Computed properties of LaPd3Ni2 (P6/mmm)

This crystal was built from LaIr3Ni2 (P6/mmm) by replacing Ir by Pd.

VASP relaxed the cell in r2SCAN, with PBE PAW potentials (Ni, Pd, La), a 450 eV cutoff, Gaussian smearing of 0.1 eV. That geometry also served for the hybrid HSE06 (VASP). A copy was also relaxed with PBEsol (VASP).

Computing times, on virtual CPUs of a shared AMD EPYC server
Method | k-points | One run
r2SCAN (VASP) | 8×8×9 | 5.1 min on 2 CPUs
PBEsol (VASP) | 8×8×9 | 2.7 min on 1 CPU
LAK (VASP) | 8×8×9 | 7.3 min on 2 CPUs
HSE06 (VASP) | 6×6×8 | 19 min on 16 CPUs
N12-SX (VASP) | 6×6×8 | 15 min on 16 CPUs
One run is the wall time to compute the 6-atom cell from scratch, at fixed geometry with those k-points, plus any analysis of its bands, orbitals and charges, which differs between methods. HSE06 (VASP) takes its exact exchange from every second k-point along each axis. N12-SX (VASP) takes its exact exchange from every second k-point along each axis.

A machine-learned potential finds that this structure, once disturbed, distorts and gains at least 11 meV per atom. The properties listed below are for a state with no moment on Ni. HSE06 tends to make a metal's bands too wide and its moments too large, so a GGA is often nearer to measurement. The density of states is a broadened average over interpolated bands, and can be 20% or more from the value at the Fermi level itself.

data_LaPd3Ni2
_symmetry_space_group_name_H-M 'P6/mmm'
_symmetry_Int_Tables_number 191
_cell_length_a 5.333
_cell_length_b 5.333
_cell_length_c 4.073
_cell_angle_alpha 90
_cell_angle_beta 90
_cell_angle_gamma 120
loop_
_atom_site_label
_atom_site_fract_x
_atom_site_fract_y
_atom_site_fract_z
Ni1 0.3333 0.6667 0
La1 0 0 0
Pd1 0 0.5 0.5

Property | r2SCAN | HSE06 | PBEsol
Formation energy (eV/atom) | −0.439 | n/a | −0.427
Volume per atom (Å³) | 16.72 | n/a | 16.27
Bulk modulus (GPa) | 145 | n/a | 153
Density of states at E_F (states/eV per atom) | 0.93 | 0.40 | 0.99
Shear modulus (GPa) | 56 | n/a | 61
Debye temperature from elasticity (K) | 315 | n/a | 329

It has no band gap in r2SCAN, and the states at the Fermi level are mainly Ni d and Pd d. It has none in HSE06 or N12-SX either.

At 0 K, the machine-learned potential MACE-MPA-0 finds it unstable, with imaginary vibration in a supercell of 48 atoms (down to 47i cm⁻¹).